Crystal record: Mn6Al5Ge (Cmmm)

Mn6Al5Ge was built from Fe6Al5Ge (Cmmm) by replacing Fe by Mn.

PBEsol: plane-wave DFT (VASP), gave the structure
PET-OMat-S: machine-learned potential, relaxed for itself
r2SCAN: meta-GGA DFT (VASP), at the PBEsol geometry

Computing times, on virtual CPUs of a shared Intel Xeon server
Method | k-points | One run
PBEsol (VASP) | 8×8×6 | not given
r2SCAN (VASP) | 8×8×6 | not given
PET-OMat-S | n/a | under 1 s on 1 CPU
PBEsol+DMFT (w2dynamics) | 8×6×8 | 16 min on 8 CPUs
One run is the wall time to compute the 12-atom cell from scratch, at fixed geometry with those k-points, plus any analysis of its bands, orbitals and charges, which differs between methods. DMFT's k-points and times are for primitive cells, which can have fewer atoms, and one run covers its bands and all the iterations of its loop.

A machine-learned potential finds that this structure, once disturbed, distorts and gains at least 43 meV per atom. The formation energy's elemental references include antiferromagnetic fcc Mn. The density of states is a broadened average over interpolated bands, and can be 20% or more from the value at the Fermi level itself. The spins were started parallel, and another order may lie lower.

data_Mn6Al5Ge
_symmetry_space_group_name_H-M 'Cmmm'
_symmetry_Int_Tables_number 65
_cell_length_a 4.144
_cell_length_b 12.462
_cell_length_c 5.707
_cell_angle_alpha 90
_cell_angle_beta 90
_cell_angle_gamma 90
loop_
_atom_site_label
_atom_site_fract_x
_atom_site_fract_y
_atom_site_fract_z
Al1 0 0.5 0
Al2 0 0.17 0
Al3 0 0.1755 0.5
Mn1 0 0 0.2616
Mn2 0 0.3398 0.2531
Ge1 0 0.5 0.5

At 0 K, PET-OMat-S finds it unstable against strain.

Formation energy (eV/atom): PBEsol gives −0.200, PET-OMat-S gives −0.223
Spin moment per atom (μB): PBEsol gives 0.82, r2SCAN gives 1.37
Volume per atom (Å³): PBEsol gives 12.28, PET-OMat-S gives 12.56
Density of states within 0.4 eV of E_F (states/eV per atom): PBEsol gives 0.93, r2SCAN gives 0.67

It has no band gap in PBEsol, and the states at the Fermi level are mainly Mn d. Dynamical mean-field theory (PBEsol+DMFT in w2dynamics; U = 6 eV and J = 0.76 eV on Mn d) describes the paramagnet at 600 K. Such results depend on U and J. The paramagnet is a bad metal, in which d electrons of Mn scatter too strongly to form quasiparticles, so it has no mass enhancement. It has unscreened d moments of up to 2.0 μB.